Relaxed structures: NbCd3

The outermost plane of Cd on both faces of a (111) film of NbCd3 was replaced by Zn, Ag or Pb. The film has 20 atoms in its cell. They relaxed, at the in-plane lattice that an earlier step gave it.

A (111) film of NbCd3, about 12 Å thick, relaxed in PBEsol:
20
Lattice="5.9834 0 0 -2.9917 5.1818 0 0 0 22.7722" pbc="T T F"
Cd 0 1.714 6.403
Cd -1.507 4.325 6.403
Cd 1.507 4.325 6.403
Nb 2.992 1.727 6.669
Nb 0 3.455 8.887
Cd 1.482 0.856 8.958
Cd 4.501 0.856 8.958
Cd 2.992 3.471 8.958
Nb 0 0 11.386
Cd 2.992 0 11.386
Cd -1.496 2.591 11.386
Cd 1.496 2.591 11.386
Cd 0 1.711 13.814
Cd -1.51 4.326 13.814
Cd 1.51 4.326 13.814
Nb 2.992 1.727 13.885
Nb 0 3.455 16.103
Cd 1.485 0.857 16.369
Cd 4.499 0.857 16.369
Cd 2.992 3.467 16.369

A (111) film of NbCd3, about 12 Å thick, with Zn for the outermost Cd, relaxed in PBEsol:
20
Lattice="5.9834 0 0 -2.9917 5.1818 0 0 0 22.9662" pbc="T T F"
Zn 0 1.629 6.773
Nb 2.992 1.727 6.83
Zn -1.581 4.367 6.773
Zn 1.581 4.367 6.773
Nb 0 3.455 8.843
Cd 1.484 0.857 9.094
Cd 4.499 0.857 9.094
Cd 2.992 3.468 9.094
Nb 0 0 11.483
Cd 2.992 0 11.483
Cd -1.496 2.591 11.483
Cd 1.496 2.591 11.483
Cd 0 1.714 13.872
Cd -1.508 4.325 13.872
Cd 1.508 4.325 13.872
Nb 2.992 1.727 14.123
Nb 0 3.455 16.137
Zn 1.411 0.814 16.193
Zn 4.573 0.814 16.193
Zn 2.992 3.553 16.193

A (111) film of NbCd3, about 12 Å thick, with Ag for the outermost Cd, relaxed in PBEsol:
20
Lattice="5.9834 0 0 -2.9917 5.1818 0 0 0 22.9662" pbc="T T F"
Ag 0 1.733 6.708
Nb 2.992 1.727 6.729
Ag -1.491 4.315 6.708
Ag 1.491 4.315 6.708
Cd 1.49 0.86 9.04
Cd 4.494 0.86 9.04
Nb 0 3.455 9.005
Cd 2.992 3.462 9.04
Nb 0 0 11.483
Cd 2.992 0 11.483
Cd -1.496 2.591 11.483
Cd 1.496 2.591 11.483
Cd 0 1.72 13.926
Cd -1.502 4.322 13.926
Cd 1.502 4.322 13.926
Nb 2.992 1.727 13.961
Nb 0 3.455 16.237
Ag 1.501 0.867 16.258
Ag 4.483 0.867 16.258
Ag 2.992 3.449 16.258

A (111) film of NbCd3, about 12 Å thick, with Pb for the outermost Cd, relaxed in PBEsol:
20
Lattice="5.9834 0 0 -2.9917 5.1818 0 0 0 22.9662" pbc="T T F"
Pb 0 1.741 6.291
Pb -1.484 4.311 6.291
Pb 1.484 4.311 6.291
Nb 2.992 1.727 6.723
Nb 0 3.455 8.983
Cd 1.486 0.858 9.077
Cd 4.498 0.858 9.077
Cd 2.992 3.466 9.077
Nb 0 0 11.483
Cd 2.992 0 11.483
Cd -1.496 2.591 11.483
Cd 1.496 2.591 11.483
Cd 0 1.716 13.889
Cd -1.506 4.324 13.889
Cd 1.506 4.324 13.889
Nb 2.992 1.727 13.984
Nb 0 3.455 16.244
Pb 1.507 0.87 16.675
Pb 4.476 0.87 16.675
Pb 2.992 3.441 16.675
